Orthorhombic Ir6Cd3AlGa2 from first principles

This crystal was derived from Ir2ZnAl (P4/mmm) by replacing Zn by Cd, then replacing 66.7% of the Al by Ga in an ordered pattern.

How was it computed?
r2SCAN: meta-GGA DFT (our DFT code), gave the structure
PBEsol: plane-wave DFT (our DFT code), relaxed for itself
PET-OMat-S: machine-learned potential, relaxed for itself
MS-B86bl: meta-GGA DFT (VASP), at the r2SCAN geometry

Computing times, on virtual CPUs of a shared AMD EPYC server
Method | k-points | One run
r2SCAN (our DFT code) | 8×5×8 | 2.2 min on 1 CPU
PBEsol (our DFT code) | 8×5×8 | 62 s on 1 CPU
MS-B86bl (VASP) | 8×5×8 | not given
PET-OMat-S | n/a | under 1 s on 1 CPU
One run is the wall time to compute the 12-atom cell from scratch, at fixed geometry with those k-points, plus any analysis of its bands, orbitals and charges, which differs between methods.

MS-B86bl is a meta-GGA “made simple”, meant for molecules on metals. The density of states is a broadened average over interpolated bands, and can be 20% or more from the value at the Fermi level itself. The k-mesh alone can make changes of about 3% in the density of states, so its trend here is hardly resolved.

Where are the atoms?
Orthorhombic, Cmmm (No. 65), with a = 4.285 Å, b = 12.846 Å, c = 6.582 Å
Ga 4j (0, 0.3344, 1/2)
Al 2d (0, 0, 1/2)
Cd 4i (0, 0.3333, 0), 2a (0, 0, 0)
Ir 8n (0, 0.1665, 0.282), 4l (0, 1/2, 0.281)

What is known of its stability?
At 0 K, r2SCAN finds no imaginary vibration at the zone centre.

What does the calculation predict?
Formation energy (eV/atom): r2SCAN gives −0.264, PBEsol gives −0.201, PET-OMat-S gives −0.212
Volume per atom (Å³): r2SCAN gives 15.10, PBEsol gives 14.90, PET-OMat-S gives 15.57
Bulk modulus (GPa): PBEsol gives 209, PET-OMat-S gives 182
Density of states within 0.4 eV of E_F (states/eV per atom): r2SCAN gives 0.37, PBEsol gives 0.45, MS-B86bl gives 0.46
Shear modulus (GPa): PBEsol gives 79, PET-OMat-S gives 80
Debye temperature from elasticity (K): PBEsol gives 307, PET-OMat-S gives 310

It has no band gap in r2SCAN, and the states at the Fermi level are mainly Ir d.